Relaxed structures: ScAgGe

Films of ScAgGe with (10-10) faces were cut to different thicknesses. Each has the bulk's composition, and bare surfaces. Indices refer to the conventional cell of the ordered crystal (P-62m). The in-plane lattice was held at the bulk's, and all atoms relaxed.

The (10-10) surface of ScAgGe (P-62m), 7.9 Å film, relaxed in r2SCAN (VASP):
12
Lattice="4.0297 0 0 0 6.8885 0 0 0 18.901" pbc="T T F"
Ge 0 3.347 6.362
Ag 2.015 5.092 6.596
Sc 0 0.656 6.676
Ag 2.015 2.617 7.998
Ge 2.015 0.062 8.43
Sc 0 4.878 8.891
Sc 0 1.434 10.01
Ge 2.015 3.507 10.471
Ag 2.015 6.061 10.903
Sc 0 4.1 12.225
Ag 2.015 1.648 12.305
Ge 0 6.791 12.539

The (10-10) surface of ScAgGe (P-62m), 7.9 Å film, relaxed in PBEsol (GPAW):
12
Lattice="3.9952 0 0 0 6.811 0 0 0 18.901" pbc="T T F"
Ge 0 3.312 6.35
Ag 1.998 5.047 6.637
Sc 0 0.625 6.7
Ag 1.998 2.582 7.988
Ge 1.998 0.067 8.468
Sc 0 4.832 8.898
Sc 0 1.427 10.003
Ge 1.998 3.472 10.433
Ag 1.998 5.987 10.913
Sc 0 4.031 12.201
Ag 1.998 1.641 12.264
Ge 0 6.718 12.551

The (10-10) surface of ScAgGe (P-62m), 13.8 Å film, relaxed in r2SCAN (VASP):
21
Lattice="4.0297 0 0 0 6.8885 0 0 0 24.8021" pbc="T T F"
Ge 0 3.332 6.299
Sc 0 0.646 6.638
Ag 2.015 5.084 6.564
Ag 2.015 2.61 7.946
Ge 2.015 0.055 8.411
Sc 0 4.833 8.87
Sc 0 1.478 9.939
Ge 2.015 3.461 10.422
Ag 2.015 6.026 10.867
Ge 0 0.007 12.401
Ag 2.015 1.754 12.401
Sc 0 4.051 12.401
Ag 2.015 6.026 13.935
Ge 2.015 3.461 14.38
Sc 0 1.478 14.863
Sc 0 4.833 15.932
Ge 2.015 0.055 16.391
Ag 2.015 2.61 16.857
Sc 0 0.646 18.164
Ag 2.015 5.084 18.238
Ge 0 3.332 18.503

The (10-10) surface of ScAgGe (P-62m), 13.8 Å film, relaxed in PBEsol (GPAW):
21
Lattice="3.9952 0 0 0 6.811 0 0 0 24.8021" pbc="T T F"
Ge 0 3.296 6.327
Ag 1.998 5.035 6.636
Sc 0 0.614 6.688
Ag 1.998 2.579 7.978
Ge 1.998 0.06 8.469
Sc 0 4.793 8.918
Sc 0 1.463 9.959
Ge 1.998 3.42 10.435
Ag 1.998 5.956 10.894
Ge 0 0.009 12.401
Ag 1.998 1.737 12.401
Sc 0 3.994 12.401
Ag 1.998 5.956 13.908
Ge 1.998 3.42 14.367
Sc 0 1.463 14.843
Sc 0 4.793 15.884
Ge 1.998 0.06 16.333
Ag 1.998 2.579 16.824
Sc 0 0.614 18.114
Ag 1.998 5.035 18.166
Ge 0 3.296 18.475

The (10-10) surface of ScAgGe (P-62m), 19.7 Å film, relaxed in r2SCAN (VASP):
30
Lattice="4.0297 0 0 0 6.8885 0 0 0 30.7031" pbc="T T F"
Ge 0 3.328 6.27
Ag 2.015 5.079 6.541
Sc 0 0.639 6.612
Ag 2.015 2.604 7.917
Ge 2.015 0.049 8.383
Sc 0 4.83 8.847
Sc 0 1.474 9.911
Ge 2.015 3.455 10.396
Ag 2.015 6.017 10.843
Ge 0 0.007 12.359
Ag 2.015 1.756 12.38
Sc 0 4.039 12.374
Ag 2.015 6.027 13.883
Ge 2.015 3.457 14.364
Sc 0 1.446 14.85
Sc 0 4.891 15.853
Ge 2.015 0.013 16.339
Ag 2.015 2.583 16.82
Sc 0 0.595 18.329
Ge 0 3.451 18.344
Ag 2.015 5.2 18.323
Ag 2.015 2.572 19.86
Ge 2.015 0.011 20.307
Sc 0 4.918 20.792
Sc 0 1.386 21.856
Ge 2.015 3.493 22.32
Ag 2.015 6.048 22.786
Sc 0 4.084 24.091
Ag 2.015 1.634 24.162
Ge 0 6.772 24.433

The (10-10) surface of ScAgGe (P-62m), 19.7 Å film, relaxed in PBEsol (GPAW):
30
Lattice="3.9952 0 0 0 6.811 0 0 0 30.7031" pbc="T T F"
Ge 0 3.293 6.331
Ag 1.998 5.032 6.638
Sc 0 0.608 6.688
Ag 1.998 2.575 7.978
Ge 1.998 0.056 8.469
Sc 0 4.792 8.924
Sc 0 1.458 9.958
Ge 1.998 3.415 10.438
Ag 1.998 5.95 10.896
Ge 0 0.006 12.391
Ag 1.998 1.734 12.405
Sc 0 3.982 12.4
Ag 1.998 5.959 13.895
Ge 1.998 3.416 14.372
Sc 0 1.434 14.864
Sc 0 4.839 15.839
Ge 1.998 0.01 16.331
Ag 1.998 2.554 16.808
Sc 0 0.576 18.303
Ge 0 3.412 18.312
Ag 1.998 5.139 18.298
Ag 1.998 2.544 19.807
Ge 1.998 0.01 20.265
Sc 0 4.863 20.745
Sc 0 1.387 21.779
Ge 1.998 3.461 22.234
Ag 1.998 5.98 22.725
Sc 0 4.014 24.015
Ag 1.998 1.626 24.065
Ge 0 6.699 24.372
